Relaxed structures: V2CP

In V2CP, every V atom was replaced by Ti, Mo or Hf. Each began in the structure of V2CP, and the atoms and the lattice relaxed within its symmetry.

V2CP (P63/mmc), relaxed in r2SCAN-L (VASP):
{"group": "P6_3/mmc", "cell": {"a": 3.081, "c": 10.825}, "sites": [["C", "2a", 0, 0, 0], ["P", "2c", "1/3", "2/3", 0.25], ["V", "4f", "1/3", "2/3", 0.5985]]}

V2CP (P63/mmc), relaxed in HISS+SOC (our DFT code):
{"group": "P6_3/mmc", "cell": {"a": 3.022, "c": 10.672}, "sites": [["C", "2a", 0, 0, 0], ["P", "2c", "1/3", "2/3", 0.25], ["V", "4f", "1/3", "2/3", 0.5984]]}

V2CP (P63/mmc), relaxed in HSE06 (our DFT code):
{"group": "P6_3/mmc", "cell": {"a": 3.038, "c": 10.736}, "sites": [["C", "2a", 0, 0, 0], ["P", "2c", "1/3", "2/3", 0.25], ["V", "4f", "1/3", "2/3", 0.5983]]}

Ti2CP (P63/mmc), relaxed in PBEsol (our DFT code):
{"group": "P6_3/mmc", "cell": {"a": 3.141, "c": 11.455}, "sites": [["C", "2a", 0, 0, 0], ["P", "2c", "1/3", "2/3", 0.25], ["Ti", "4f", "1/3", "2/3", 0.601]]}

Ti2CP (P63/mmc), relaxed in LDA (GPAW):
{"group": "P6_3/mmc", "cell": {"a": 3.117, "c": 11.4}, "sites": [["C", "2a", 0, 0, 0], ["P", "2c", "1/3", "2/3", 0.25], ["Ti", "4f", "1/3", "2/3", 0.6007]]}

Ti2CP (P63/mmc), relaxed in LAK (VASP):
{"group": "P6_3/mmc", "cell": {"a": 3.228, "c": 11.428}, "sites": [["C", "2a", 0, 0, 0], ["P", "2c", "1/3", "2/3", 0.25], ["Ti", "4f", "1/3", "2/3", 0.6025]]}

Ti2CP (P63/mmc), relaxed in HSE06 (our DFT code):
{"group": "P6_3/mmc", "cell": {"a": 3.173, "c": 11.346}, "sites": [["C", "2a", 0, 0, 0], ["P", "2c", "1/3", "2/3", 0.25], ["Ti", "4f", "1/3", "2/3", 0.6019]]}

Mo2CP (P63/mmc), relaxed in PBEsol (our DFT code):
{"group": "P6_3/mmc", "cell": {"a": 3.115, "c": 11.714}, "sites": [["C", "2a", 0, 0, 0], ["Mo", "4f", "1/3", "2/3", 0.5974], ["P", "2c", "1/3", "2/3", 0.25]]}

Mo2CP (P63/mmc), relaxed in LDA (GPAW):
{"group": "P6_3/mmc", "cell": {"a": 3.096, "c": 11.646}, "sites": [["C", "2a", 0, 0, 0], ["Mo", "4f", "1/3", "2/3", 0.597], ["P", "2c", "1/3", "2/3", 0.25]]}

Mo2CP (P63/mmc), relaxed in LAK (VASP):
{"group": "P6_3/mmc", "cell": {"a": 3.248, "c": 11.37}, "sites": [["C", "2a", 0, 0, 0], ["Mo", "4f", "1/3", "2/3", 0.5958], ["P", "2c", "1/3", "2/3", 0.25]]}

Mo2CP (P63/mmc), relaxed in HSE06 (our DFT code):
{"group": "P6_3/mmc", "cell": {"a": 3.186, "c": 11.31}, "sites": [["C", "2a", 0, 0, 0], ["Mo", "4f", "1/3", "2/3", 0.5943], ["P", "2c", "1/3", "2/3", 0.25]]}

Hf2CP (P63/mmc), relaxed in PBEsol (our DFT code):
{"group": "P6_3/mmc", "cell": {"a": 3.379, "c": 11.973}, "sites": [["C", "2a", 0, 0, 0], ["Hf", "4f", "1/3", "2/3", 0.6041], ["P", "2c", "1/3", "2/3", 0.25]]}

Hf2CP (P63/mmc), relaxed in LDA (GPAW):
{"group": "P6_3/mmc", "cell": {"a": 3.357, "c": 11.912}, "sites": [["C", "2a", 0, 0, 0], ["Hf", "4f", "1/3", "2/3", 0.6039], ["P", "2c", "1/3", "2/3", 0.25]]}

Hf2CP (P63/mmc), relaxed in r2SCAN-L (VASP):
{"group": "P6_3/mmc", "cell": {"a": 3.42, "c": 11.963}, "sites": [["C", "2a", 0, 0, 0], ["Hf", "4f", "1/3", "2/3", 0.6044], ["P", "2c", "1/3", "2/3", 0.25]]}

Hf2CP (P63/mmc), relaxed in LAK (VASP):
{"group": "P6_3/mmc", "cell": {"a": 3.443, "c": 12.004}, "sites": [["C", "2a", 0, 0, 0], ["Hf", "4f", "1/3", "2/3", 0.6045], ["P", "2c", "1/3", "2/3", 0.25]]}

Hf2CP (P63/mmc), relaxed in HISS+SOC (our DFT code):
{"group": "P6_3/mmc", "cell": {"a": 3.411, "c": 11.927}, "sites": [["C", "2a", 0, 0, 0], ["Hf", "4f", "1/3", "2/3", 0.6047], ["P", "2c", "1/3", "2/3", 0.25]]}

Hf2CP (P63/mmc), relaxed in HSE06 (our DFT code):
{"group": "P6_3/mmc", "cell": {"a": 3.416, "c": 11.984}, "sites": [["C", "2a", 0, 0, 0], ["Hf", "4f", "1/3", "2/3", 0.6046], ["P", "2c", "1/3", "2/3", 0.25]]}

Mo2CP (P63/mmc), held on the lattice of V2CP, relaxed in r2SCAN (our DFT code):
{"group": "P6_3/mmc", "cell": {"a": 3.067, "c": 10.82}, "sites": [["C", "2a", 0, 0, 0], ["Mo", "4f", "1/3", "2/3", 0.6057], ["P", "2c", "1/3", "2/3", 0.25]]}

Mo2CP (P63/mmc), held on the lattice of V2CP, relaxed in PBEsol (our DFT code):
{"group": "P6_3/mmc", "cell": {"a": 3.034, "c": 10.814}, "sites": [["C", "2a", 0, 0, 0], ["Mo", "4f", "1/3", "2/3", 0.6052], ["P", "2c", "1/3", "2/3", 0.25]]}

Mo2CP (P63/mmc), held on the lattice of V2CP, relaxed in LDA (GPAW):
{"group": "P6_3/mmc", "cell": {"a": 3.017, "c": 10.753}, "sites": [["C", "2a", 0, 0, 0], ["Mo", "4f", "1/3", "2/3", 0.6044], ["P", "2c", "1/3", "2/3", 0.25]]}

Mo2CP (P63/mmc), held on the lattice of V2CP, relaxed in LAK (VASP):
{"group": "P6_3/mmc", "cell": {"a": 3.091, "c": 10.882}, "sites": [["C", "2a", 0, 0, 0], ["Mo", "4f", "1/3", "2/3", 0.606], ["P", "2c", "1/3", "2/3", 0.25]]}

Mo2CP (P63/mmc), held on the lattice of V2CP, relaxed in HSE06 (our DFT code):
{"group": "P6_3/mmc", "cell": {"a": 3.038, "c": 10.736}, "sites": [["C", "2a", 0, 0, 0], ["Mo", "4f", "1/3", "2/3", 0.606], ["P", "2c", "1/3", "2/3", 0.25]]}
